Relaxed structures: CoNiSi2

Films of CoNiSi2 with (010) faces were cut to different thicknesses. Each has the bulk's composition, and bare surfaces. Indices refer to the conventional cell of the ordered crystal (Pmn21). The in-plane lattice was held at the bulk's, and all atoms relaxed.

CoNiSi2 (Pmn21), relaxed in LDA (VASP):
{"group": "Pmn2_1", "cell": {"a": 3.122, "b": 5.133, "c": 5.682}, "sites": [["Co", "2a", 0, 0.7555, 0.8065], ["Ni", "2a", 0, 0.2574, 0.6922], ["Si", "2a", 0, 0.4323, 0.0745], ["Si", "2a", 0, 0.9383, 0.4268]]}

CoNiSi2 (Pmn21), relaxed in WC (SIESTA):
{"group": "Pmn2_1", "cell": {"a": 3.133, "b": 5.204, "c": 5.759}, "sites": [["Co", "2a", 0, 0.7554, 0.807], ["Ni", "2a", 0, 0.2571, 0.6918], ["Si", "2a", 0, 0.4303, 0.0727], ["Si", "2a", 0, 0.9359, 0.4286]]}

The (010) surface of CoNiSi2 (Pmn21), 5.1 Å film, relaxed in LDA (VASP):
8
Lattice="5.6816 0 0 0 3.1216 0 0 0 17.4317" pbc="T T F"
Si 2.426 1.561 6.584
Ni 4.563 1.561 7.397
Co 1.092 0 7.458
Si 3.282 0 8.381
Si 0.441 1.561 9.05
Ni 1.722 0 10.034
Co 3.933 1.561 9.974
Si 5.267 0 10.848

The (010) surface of CoNiSi2 (Pmn21), 5.1 Å film, relaxed in WC (SIESTA):
8
Lattice="5.7588 0 0 0 3.1335 0 0 0 17.4317" pbc="T T F"
Si 2.48 1.567 6.526
Co 1.098 0 7.432
Ni 4.633 1.567 7.368
Si 3.307 0 8.364
Si 0.428 1.567 9.067
Co 3.977 1.567 10
Ni 1.754 0 10.064
Si 5.359 0 10.905

The (010) surface of CoNiSi2 (Pmn21), 10.3 Å film, relaxed in LDA (VASP):
16
Lattice="5.6816 0 0 0 3.1216 0 0 0 22.5577" pbc="T T F"
Si 2.42 1.561 6.592
Ni 4.563 1.561 7.375
Co 1.088 0 7.485
Si 3.295 0 8.352
Si 0.399 1.561 9.017
Ni 1.761 0 10.017
Co 3.936 1.561 9.98
Si 5.264 0 10.922
Si 2.424 1.561 11.635
Ni 4.602 1.561 12.541
Co 1.095 0 12.577
Si 3.24 0 13.541
Si 0.455 1.561 14.206
Co 3.929 1.561 15.072
Ni 1.722 0 15.182
Si 5.26 0 15.966

The (010) surface of CoNiSi2 (Pmn21), 10.3 Å film, relaxed in WC (SIESTA):
16
Lattice="5.7588 0 0 0 3.1335 0 0 0 22.5577" pbc="T T F"
Si 2.469 1.567 6.503
Ni 4.636 1.567 7.312
Co 1.11 0 7.435
Si 3.332 0 8.3
Si 0.387 1.567 9
Ni 1.782 0 9.999
Co 3.979 1.567 9.964
Si 5.339 0 10.906
Si 2.46 1.567 11.652
Co 1.1 0 12.594
Ni 4.661 1.567 12.559
Si 3.267 0 13.558
Si 0.453 1.567 14.257
Co 3.99 1.567 15.123
Ni 1.757 0 15.246
Si 5.349 0 16.055

The (010) surface of CoNiSi2 (Pmn21), 15.4 Å film, relaxed in LDA (VASP):
24
Lattice="5.6816 0 0 0 3.1216 0 0 0 27.6837" pbc="T T F"
Si 2.415 1.561 6.602
Ni 4.558 1.561 7.38
Co 1.083 0 7.483
Si 3.296 0 8.356
Si 0.401 1.561 9.009
Ni 1.76 0 10.019
Co 3.939 1.561 9.987
Si 5.269 0 10.919
Si 2.414 1.561 11.621
Ni 4.594 1.561 12.525
Co 1.103 0 12.593
Si 3.258 0 13.517
Si 0.417 1.561 14.166
Co 3.944 1.561 15.09
Ni 1.753 0 15.158
Si 5.254 0 16.062
Si 2.429 1.561 16.765
Co 1.098 0 17.697
Ni 4.6 1.561 17.665
Si 3.242 0 18.675
Si 0.455 1.561 19.328
Co 3.924 1.561 20.201
Ni 1.717 0 20.304
Si 5.256 0 21.082

The (010) surface of CoNiSi2 (Pmn21), 15.4 Å film, relaxed in WC (SIESTA):
24
Lattice="5.7588 0 0 0 3.1335 0 0 0 27.6837" pbc="T T F"
Si 2.469 1.567 6.467
Ni 4.634 1.567 7.277
Co 1.108 0 7.394
Si 3.332 0 8.265
Si 0.392 1.567 8.954
Co 3.985 1.567 9.931
Ni 1.782 0 9.966
Si 5.347 0 10.866
Si 2.453 1.567 11.601
Ni 4.654 1.567 12.508
Co 1.11 0 12.575
Si 3.287 0 13.5
Si 0.407 1.567 14.184
Co 3.989 1.567 15.109
Ni 1.774 0 15.175
Si 5.333 0 16.083
Si 2.468 1.567 16.817
Ni 4.662 1.567 17.718
Co 1.105 0 17.753
Si 3.271 0 18.73
Si 0.452 1.567 19.419
Co 3.988 1.567 20.29
Ni 1.755 0 20.407
Si 5.348 0 21.216
